Relaxed structures: HgBiOSe

In HgBiOSe, every Bi atom was replaced by Sc, As, Y or Sb. Each began in the structure of HgBiOSe, and the atoms and the lattice relaxed within its symmetry.

HgBiOSe (C2), relaxed in PBEsol (our DFT code):
{"group": "C2", "cell": {"a": 5.547, "b": 5.525, "c": 11.64, "beta": 101.79}, "sites": [["Bi", "4c", 0.1909, 0.019, 0.8895], ["Hg", "4c", 0.1154, 0.1423, 0.4128], ["O", "2a", 0, 0.2774, 0], ["O", "2a", 0, 0.7776, 0], ["Se", "4c", 0.1452, 0.5373, 0.7447]]}

HgBiOSe (C2), relaxed in LDA (VASP):
{"group": "C2", "cell": {"a": 5.509, "b": 5.477, "c": 11.398, "beta": 103.31}, "sites": [["Bi", "4c", 0.1871, 0.024, 0.8867], ["Hg", "4c", 0.1309, 0.1354, 0.4182], ["O", "2a", 0, 0.2803, 0], ["O", "2a", 0, 0.7787, 0], ["Se", "4c", 0.1259, 0.5373, 0.7399]]}

HgBiOSe (C2), relaxed in WC (SIESTA):
{"group": "C2", "cell": {"a": 5.583, "b": 5.564, "c": 11.405, "beta": 102.92}, "sites": [["Bi", "4c", 0.2079, 0.4763, 0.8848], ["Hg", "4c", 0.2153, 0.3662, 0.578], ["O", "2a", 0, 0.2224, 0], ["O", "2a", 0, 0.7202, 0], ["Se", "4c", 0.1232, 0.9599, 0.7349]]}

HgScOSe (C2/m), unstable to distortion according to a learned potential, relaxed in LDA (VASP):
{"group": "C2/m", "cell": {"a": 5.154, "b": 5.071, "c": 11.16, "beta": 101.64}, "sites": [["Hg", "4i", 0.2064, 0.5, 0.5896], ["O", "4g", 0, 0.254, 0], ["Sc", "4i", 0.2183, 0.5, 0.9086], ["Se", "4i", 0.1159, 0, 0.7579]]}

HgScOSe (C2/m), unstable to distortion according to a learned potential, relaxed in r2SCAN (our DFT code):
{"group": "C2/m", "cell": {"a": 5.249, "b": 5.175, "c": 11.675, "beta": 102.9}, "sites": [["Hg", "4i", 0.1966, 0.5, 0.5918], ["O", "4g", 0, 0.2538, 0], ["Sc", "4i", 0.2155, 0.5, 0.9126], ["Se", "4i", 0.0893, 0, 0.7625]]}

HgScOSe (C2/m), unstable to distortion according to a learned potential, relaxed in TM (VASP):
{"group": "C2/m", "cell": {"a": 5.211, "b": 5.17, "c": 11.257, "beta": 101.59}, "sites": [["Hg", "4i", 0.2097, 0.5, 0.5884], ["O", "4g", 0, 0.2538, 0], ["Sc", "4i", 0.2182, 0.5, 0.9075], ["Se", "4i", 0.1207, 0, 0.7565]]}

HgScOSe (C2/m), unstable to distortion according to a learned potential, relaxed in WC (SIESTA):
{"group": "C2/m", "cell": {"a": 5.206, "b": 5.114, "c": 11.124, "beta": 99.68}, "sites": [["Hg", "4i", 0.1971, 0.5, 0.5922], ["O", "4g", 0, 0.2538, 0], ["Sc", "4i", 0.2256, 0.5, 0.9087], ["Se", "4i", 0.1242, 0, 0.7526]]}

HgAsOSe (C2), unstable to distortion according to a learned potential, relaxed in LDA (VASP):
{"group": "C2", "cell": {"a": 5.456, "b": 5.247, "c": 11.107, "beta": 102.04}, "sites": [["As", "4c", 0.1896, 0.9363, 0.1077], ["Hg", "4c", 0.208, 0.4605, 0.5831], ["O", "2a", 0, 0.1687, 0], ["O", "2a", 0, 0.7045, 0], ["Se", "4c", 0.1119, 0.9404, 0.7452]]}

HgAsOSe (C2), unstable to distortion according to a learned potential, relaxed in r2SCAN (our DFT code) (doubtful: it relaxed to a cell whose proportions differ from the given one's by over 8%):
{"group": "C2", "cell": {"a": 5.844, "b": 5.89, "c": 11.006, "beta": 100.68}, "sites": [["As", "4c", 0.1636, 0.9434, 0.1066], ["Hg", "4c", 0.1969, 0.4435, 0.5788], ["O", "2a", 0, 0.1492, 0], ["O", "2a", 0, 0.7376, 0], ["Se", "4c", 0.0807, 0.9434, 0.7324]]}

HgAsOSe (C2), unstable to distortion according to a learned potential, relaxed in TM (VASP):
{"group": "C2", "cell": {"a": 5.514, "b": 5.578, "c": 10.92, "beta": 101.27}, "sites": [["As", "4c", 0.1737, 0.9432, 0.111], ["Hg", "4c", 0.2139, 0.444, 0.5793], ["O", "2a", 0, 0.1644, 0], ["O", "2a", 0, 0.7219, 0], ["Se", "4c", 0.1221, 0.9435, 0.7403]]}

HgAsOSe (C2), unstable to distortion according to a learned potential, relaxed in WC (SIESTA):
{"group": "C2", "cell": {"a": 5.547, "b": 5.278, "c": 11.039, "beta": 99.53}, "sites": [["As", "4c", 0.1856, 0.9427, 0.1078], ["Hg", "4c", 0.2007, 0.445, 0.5841], ["O", "2a", 0, 0.1804, 0], ["O", "2a", 0, 0.7051, 0], ["Se", "4c", 0.1181, 0.9433, 0.7363]]}

HgYOSe (C2), relaxed in LDA (VASP):
{"group": "C2", "cell": {"a": 5.424, "b": 5.346, "c": 11.212, "beta": 103.87}, "sites": [["Hg", "4c", 0.2161, 0.4349, 0.5811], ["O", "2a", 0, 0.1989, 0], ["O", "2a", 0, 0.6936, 0], ["Se", "4c", 0.1204, 0.9463, 0.7468], ["Y", "4c", 0.2046, 0.4464, 0.8983]]}

HgYOSe (C2), relaxed in WC (SIESTA):
{"group": "C2", "cell": {"a": 5.45, "b": 5.401, "c": 11.398, "beta": 103.27}, "sites": [["Hg", "4c", 0.2126, 0.3764, 0.5842], ["O", "2a", 0, 0.2185, 0], ["O", "2a", 0, 0.7142, 0], ["Se", "4c", 0.1226, 0.9643, 0.7472], ["Y", "4c", 0.2058, 0.4668, 0.8991]]}

HgSbOSe (C2), unstable to distortion according to a learned potential, relaxed in LDA (VASP):
{"group": "C2", "cell": {"a": 5.344, "b": 5.389, "c": 11.433, "beta": 103.23}, "sites": [["Hg", "4c", 0.1256, 0.1523, 0.4145], ["O", "2a", 0, 0.2704, 0], ["O", "2a", 0, 0.7812, 0], ["Sb", "4c", 0.1727, 0.0073, 0.8906], ["Se", "4c", 0.1352, 0.5408, 0.7469]]}

HgSbOSe (C2), unstable to distortion according to a learned potential, relaxed in r2SCAN (our DFT code) (doubtful: this method may have relaxed the cell to another structure than the given one):
{"group": "C2", "cell": {"a": 5.635, "b": 5.784, "c": 11.716, "beta": 102.87}, "sites": [["Hg", "4c", 0.1995, 0.4, 0.5822], ["O", "2a", 0, 0.1841, 0], ["O", "2a", 0, 0.739, 0], ["Sb", "4c", 0.223, 0.9629, 0.1093], ["Se", "4c", 0.0866, 0.9493, 0.7396]]}

HgSbOSe (C2), unstable to distortion according to a learned potential, relaxed in TM (VASP):
{"group": "C2", "cell": {"a": 5.394, "b": 5.483, "c": 11.338, "beta": 101.51}, "sites": [["Hg", "4c", 0.2135, 0.4331, 0.5807], ["O", "2a", 0, 0.1864, 0], ["O", "2a", 0, 0.7082, 0], ["Sb", "4c", 0.247, 0.4485, 0.8888], ["Se", "4c", 0.1234, 0.9449, 0.7405]]}

HgSbOSe (C2), unstable to distortion according to a learned potential, relaxed in WC (SIESTA):
{"group": "C2", "cell": {"a": 5.436, "b": 5.476, "c": 11.383, "beta": 101.98}, "sites": [["Hg", "4c", 0.214, 0.3582, 0.5813], ["O", "2a", 0, 0.2204, 0], ["O", "2a", 0, 0.728, 0], ["Sb", "4c", 0.2277, 0.4852, 0.8882], ["Se", "4c", 0.1232, 0.9562, 0.7408]]}

HgYOSe (C2), held on the lattice of HgBiOSe, relaxed in PBEsol (our DFT code):
{"group": "C2", "cell": {"a": 5.547, "b": 5.525, "c": 11.64, "beta": 101.79}, "sites": [["Hg", "4c", 0.1128, 0.0892, 0.4116], ["O", "2a", 0, 0.2976, 0], ["O", "2a", 0, 0.7921, 0], ["Se", "4c", 0.1663, 0.5481, 0.7559], ["Y", "4c", 0.2039, 0.044, 0.9048]]}

HgYOSe (C2), held on the lattice of HgBiOSe, relaxed in LDA (VASP):
{"group": "C2", "cell": {"a": 5.509, "b": 5.476, "c": 11.403, "beta": 103.3}, "sites": [["Hg", "4c", 0.1201, 0.1084, 0.4137], ["O", "2a", 0, 0.2912, 0], ["O", "2a", 0, 0.7858, 0], ["Se", "4c", 0.1497, 0.5418, 0.7515], ["Y", "4c", 0.1988, 0.0375, 0.9027]]}

HgYOSe (C2), held on the lattice of HgBiOSe, relaxed in WC (SIESTA):
{"group": "C2", "cell": {"a": 5.582, "b": 5.563, "c": 11.419, "beta": 102.97}, "sites": [["Hg", "4c", 0.2021, 0.3643, 0.5876], ["O", "2a", 0, 0.226, 0], ["O", "2a", 0, 0.7207, 0], ["Se", "4c", 0.1053, 0.9611, 0.7479], ["Y", "4c", 0.2103, 0.4749, 0.9031]]}
